Relaxed structures: Hf2TaVGe2

In Hf2TaVGe2, every Hf atom was replaced by Ti, Zr or Nb. Each began in the structure of Hf2TaVGe2, and the atoms and the lattice relaxed within its symmetry.

Hf2TaVGe2 (Immm), relaxed in PBEsol:
{"group": "Immm", "cell": {"a": 3.593, "b": 3.893, "c": 14.493}, "sites": [["Ge", "4i", 0, 0, 0.3681], ["Hf", "4i", 0, 0, 0.1772], ["Ta", "2b", 0, 0.5, 0.5], ["V", "2d", 0, 0.5, 0]]}

Hf2TaVGe2 (Immm), relaxed in HSE06:
{"group": "Immm", "cell": {"a": 3.645, "b": 3.88, "c": 14.655}, "sites": [["Ge", "4i", 0, 0, 0.3692], ["Hf", "4i", 0, 0, 0.1783], ["Ta", "2b", 0, 0.5, 0.5], ["V", "2d", 0, 0.5, 0]]}

Ti2TaVGe2 (Immm), relaxed in PBEsol:
{"group": "Immm", "cell": {"a": 3.426, "b": 3.882, "c": 14.014}, "sites": [["Ge", "4i", 0, 0, 0.361], ["Ta", "2b", 0, 0.5, 0.5], ["Ti", "4i", 0, 0, 0.1751], ["V", "2d", 0, 0.5, 0]]}

Ti2TaVGe2 (Immm), relaxed in HSE06:
{"group": "Immm", "cell": {"a": 3.481, "b": 3.854, "c": 14.099}, "sites": [["Ge", "4i", 0, 0, 0.3617], ["Ta", "2b", 0, 0.5, 0.5], ["Ti", "4i", 0, 0, 0.1766], ["V", "2d", 0, 0.5, 0]]}

Zr2TaVGe2 (Immm), relaxed in HSE06:
{"group": "Immm", "cell": {"a": 3.666, "b": 3.89, "c": 14.783}, "sites": [["Ge", "4i", 0, 0, 0.3701], ["Ta", "2b", 0, 0.5, 0.5], ["V", "2d", 0, 0.5, 0], ["Zr", "4i", 0, 0, 0.178]]}

Nb2TaVGe2 (Immm), relaxed in PBEsol:
{"group": "Immm", "cell": {"a": 3.459, "b": 3.898, "c": 14.146}, "sites": [["Ge", "4i", 0, 0, 0.3648], ["Nb", "4i", 0, 0, 0.1771], ["Ta", "2b", 0, 0.5, 0.5], ["V", "2d", 0, 0.5, 0]]}

Nb2TaVGe2 (Immm), relaxed in HSE06:
{"group": "Immm", "cell": {"a": 3.534, "b": 3.85, "c": 14.194}, "sites": [["Ge", "4i", 0, 0, 0.3648], ["Nb", "4i", 0, 0, 0.1774], ["Ta", "2b", 0, 0.5, 0.5], ["V", "2d", 0, 0.5, 0]]}

Nb2TaVGe2 (Immm), held on the lattice of Hf2TaVGe2, relaxed in r2SCAN:
{"group": "Immm", "cell": {"a": 3.654, "b": 3.884, "c": 14.583}, "sites": [["Ge", "4i", 0, 0, 0.3651], ["Nb", "4i", 0, 0, 0.1765], ["Ta", "2b", 0, 0.5, 0.5], ["V", "2d", 0, 0.5, 0]]}

Nb2TaVGe2 (Immm), held on the lattice of Hf2TaVGe2, relaxed in PBEsol:
{"group": "Immm", "cell": {"a": 3.593, "b": 3.893, "c": 14.493}, "sites": [["Ge", "4i", 0, 0, 0.3651], ["Nb", "4i", 0, 0, 0.1767], ["Ta", "2b", 0, 0.5, 0.5], ["V", "2d", 0, 0.5, 0]]}

Nb2TaVGe2 (Immm), held on the lattice of Hf2TaVGe2, relaxed in HSE06:
{"group": "Immm", "cell": {"a": 3.645, "b": 3.879, "c": 14.656}, "sites": [["Ge", "4i", 0, 0, 0.3653], ["Nb", "4i", 0, 0, 0.1775], ["Ta", "2b", 0, 0.5, 0.5], ["V", "2d", 0, 0.5, 0]]}
